Crystal record: HfZrV2Ge2 (I4mm)

HfZrV2Ge2 was built from HfTiNb2Ge2 (I4mm) by replacing Ti by Zr, then replacing Nb by V.

How was it computed?
Structure relaxed by r2SCAN in our DFT code. Relaxed separately: the hybrid HSE06 (our DFT code), PBEsol (our DFT code) and the machine-learned potential MACE-MPA-0.

Computing times, on virtual CPUs of a shared AMD EPYC server
Method | k-points | One run
r2SCAN (our DFT code) | 9×9×9 | 69 s on 1 CPU
PBEsol (our DFT code) | 9×9×9 | 39 s on 1 CPU
r2SCAN+SOC (our DFT code) | 9×9×9 | 85 s on 2 CPUs
mBEEF (VASP) | 9×9×9 | not given
HISS (our DFT code) | 7×7×7 | 52 s on 4 CPUs
HSE06 (our DFT code) | 7×7×7 | 46 s on 4 CPUs
MACE-MPA-0 | n/a | under 1 s on 1 CPU
One run is the wall time to compute the 6-atom cell from scratch, at fixed geometry with those k-points, plus any analysis of its bands, orbitals and charges, which differs between methods.

HSE06 tends to make a metal's bands too wide and its moments too large, so a GGA is often nearer to measurement. The density of states is a broadened average over interpolated bands, and can be 20% or more from the value at the Fermi level itself.

Where are the atoms?
Tetragonal, I4mm (No. 107), with a = 3.719 Å, c = 14.449 Å
Zr 2a (0, 0, 0.6457)
Ge 2a (0, 0, 0.4499), 2a (0, 0, 0.1956)
V 4b (0, 1/2, 0.3231)
Hf 2a (0, 0, 0.9988)

What does the calculation predict?
Formation energy (eV/atom): r2SCAN gives −0.713, HSE06 gives −0.767, PBEsol gives −0.698, MACE-MPA-0 gives −0.629
Volume per atom (Å³): r2SCAN gives 16.65, HSE06 gives 16.54, PBEsol gives 16.27, MACE-MPA-0 gives 16.90
Bulk modulus (GPa): HSE06 gives 164, PBEsol gives 163, MACE-MPA-0 gives 143
Density of states at E_F (states/eV per atom): r2SCAN gives 0.49, HSE06 gives 0.36, PBEsol gives 0.54
Shear modulus (GPa): HSE06 gives 88, PBEsol gives 80, MACE-MPA-0 gives 71
Highest phonon at Γ (cm⁻¹): r2SCAN gives 290, HSE06 gives 298, PBEsol gives 293, MACE-MPA-0 gives 278

It has no band gap in r2SCAN. It has none in HISS or HSE06 either.

What is known of its stability?
At 0 K, r2SCAN finds no imaginary vibration at the zone centre, though MACE-MPA-0 finds it unstable, with imaginary vibration in a supercell of 24 atoms (down to 109i cm⁻¹).